Relaxed structures: MgCdSi2Sb4

In MgCdSi2Sb4, every Cd atom was replaced by Zn, Sn, Hg or Pb. Each began in the structure of MgCdSi2Sb4, and the atoms and the lattice relaxed within its symmetry.

MgCdSi2Sb4 (I-4), relaxed in PBEsol (our DFT code):
{"group": "I-4", "cell": {"a": 6.331, "c": 11.895}, "sites": [["Cd", "2d", 0, 0.5, 0.75], ["Mg", "2a", 0, 0, 0], ["Sb", "8g", 0.2212, 0.2503, 0.3754], ["Si", "2b", 0, 0, 0.5], ["Si", "2c", 0, 0.5, 0.25]]}

MgCdSi2Sb4 (I-4), relaxed in AM05 (VASP):
{"group": "I-4", "cell": {"a": 6.35, "c": 11.956}, "sites": [["Cd", "2d", 0, 0.5, 0.75], ["Mg", "2a", 0, 0, 0], ["Sb", "8g", 0.2212, 0.2503, 0.3754], ["Si", "2b", 0, 0, 0.5], ["Si", "2c", 0, 0.5, 0.25]]}

MgCdSi2Sb4 (I-4), relaxed in LDA (CP2K):
{"group": "I-4", "cell": {"a": 6.273, "c": 11.859}, "sites": [["Cd", "2d", 0, 0.5, 0.75], ["Mg", "2a", 0, 0, 0], ["Sb", "8g", 0.2219, 0.2501, 0.3753], ["Si", "2b", 0, 0, 0.5], ["Si", "2c", 0, 0.5, 0.25]]}

MgZnSi2Sb4 (I-4), relaxed in r2SCAN (GPAW):
{"group": "I-4", "cell": {"a": 6.197, "c": 11.967}, "sites": [["Mg", "2a", 0, 0, 0], ["Sb", "8g", 0.233, 0.241, 0.3712], ["Si", "2b", 0, 0, 0.5], ["Si", "2c", 0, 0.5, 0.25], ["Zn", "2d", 0, 0.5, 0.75]]}

MgZnSi2Sb4 (I-4), relaxed in LDA (CP2K):
{"group": "I-4", "cell": {"a": 6.127, "c": 11.864}, "sites": [["Mg", "2a", 0, 0, 0], ["Sb", "8g", 0.2343, 0.24, 0.3708], ["Si", "2b", 0, 0, 0.5], ["Si", "2c", 0, 0.5, 0.25], ["Zn", "2d", 0, 0.5, 0.75]]}

MgSnSi2Sb4 (I-4), unstable to distortion according to a learned potential, relaxed in r2SCAN (GPAW) (doubtful: it relaxed to a cell whose proportions differ from the given one's by over 8%):
{"group": "I-4", "cell": {"a": 6.778, "c": 10.735}, "sites": [["Mg", "2a", 0, 0, 0], ["Sb", "8g", 0.2115, 0.2553, 0.3778], ["Si", "2b", 0, 0, 0.5], ["Si", "2c", 0, 0.5, 0.25], ["Sn", "2d", 0, 0.5, 0.75]]}

MgSnSi2Sb4 (I-4), unstable to distortion according to a learned potential, relaxed in LDA (CP2K) (doubtful: it relaxed to a cell whose proportions differ from the given one's by over 8%):
{"group": "I-4", "cell": {"a": 6.732, "c": 10.423}, "sites": [["Mg", "2a", 0, 0, 0], ["Sb", "8g", 0.2142, 0.2537, 0.3771], ["Si", "2b", 0, 0, 0.5], ["Si", "2c", 0, 0.5, 0.25], ["Sn", "2d", 0, 0.5, 0.75]]}

MgHgSi2Sb4 (I-4), relaxed in PBEsol (our DFT code):
{"group": "I-4", "cell": {"a": 6.318, "c": 11.945}, "sites": [["Hg", "2d", 0, 0.5, 0.75], ["Mg", "2a", 0, 0, 0], ["Sb", "8g", 0.2221, 0.2504, 0.3755], ["Si", "2b", 0, 0, 0.5], ["Si", "2c", 0, 0.5, 0.25]]}

MgHgSi2Sb4 (I-4), relaxed in LDA (CP2K):
{"group": "I-4", "cell": {"a": 6.263, "c": 11.896}, "sites": [["Hg", "2d", 0, 0.5, 0.75], ["Mg", "2a", 0, 0, 0], ["Sb", "8g", 0.2226, 0.2503, 0.3754], ["Si", "2b", 0, 0, 0.5], ["Si", "2c", 0, 0.5, 0.25]]}

MgPbSi2Sb4 (I-4), unstable to distortion according to a learned potential, relaxed in AM05 (VASP) (doubtful: it relaxed to a cell whose proportions differ from the given one's by over 8%):
{"group": "I-4", "cell": {"a": 6.853, "c": 10.69}, "sites": [["Mg", "2a", 0, 0, 0], ["Pb", "2d", 0, 0.5, 0.75], ["Sb", "8g", 0.2029, 0.2627, 0.3837], ["Si", "2b", 0, 0, 0.5], ["Si", "2c", 0, 0.5, 0.25]]}

MgPbSi2Sb4 (I-4), unstable to distortion according to a learned potential, relaxed in r2SCAN (GPAW) (doubtful: it relaxed to a cell whose proportions differ from the given one's by over 8%):
{"group": "I-4", "cell": {"a": 6.815, "c": 10.936}, "sites": [["Mg", "2a", 0, 0, 0], ["Pb", "2d", 0, 0.5, 0.75], ["Sb", "8g", 0.2014, 0.2636, 0.3835], ["Si", "2b", 0, 0, 0.5], ["Si", "2c", 0, 0.5, 0.25]]}

MgPbSi2Sb4 (I-4), unstable to distortion according to a learned potential, relaxed in LDA (CP2K) (doubtful: it relaxed to a cell whose proportions differ from the given one's by over 8%):
{"group": "I-4", "cell": {"a": 6.773, "c": 10.504}, "sites": [["Mg", "2a", 0, 0, 0], ["Pb", "2d", 0, 0.5, 0.75], ["Sb", "8g", 0.206, 0.2604, 0.3817], ["Si", "2b", 0, 0, 0.5], ["Si", "2c", 0, 0.5, 0.25]]}

MgPbSi2Sb4 (I-4), held on the lattice of MgCdSi2Sb4, relaxed in PBEsol (our DFT code):
{"group": "I-4", "cell": {"a": 6.33, "c": 11.895}, "sites": [["Mg", "2a", 0, 0, 0], ["Pb", "2d", 0, 0.5, 0.75], ["Sb", "8g", 0.206, 0.2666, 0.3833], ["Si", "2b", 0, 0, 0.5], ["Si", "2c", 0, 0.5, 0.25]]}

MgPbSi2Sb4 (I-4), held on the lattice of MgCdSi2Sb4, relaxed in r2SCAN (GPAW):
{"group": "I-4", "cell": {"a": 6.354, "c": 11.935}, "sites": [["Mg", "2a", 0, 0, 0], ["Pb", "2d", 0, 0.5, 0.75], ["Sb", "8g", 0.2046, 0.2667, 0.3834], ["Si", "2b", 0, 0, 0.5], ["Si", "2c", 0, 0.5, 0.25]]}

MgPbSi2Sb4 (I-4), held on the lattice of MgCdSi2Sb4, relaxed in LDA (CP2K):
{"group": "I-4", "cell": {"a": 6.272, "c": 11.859}, "sites": [["Mg", "2a", 0, 0, 0], ["Pb", "2d", 0, 0.5, 0.75], ["Sb", "8g", 0.2088, 0.2638, 0.3815], ["Si", "2b", 0, 0, 0.5], ["Si", "2c", 0, 0.5, 0.25]]}
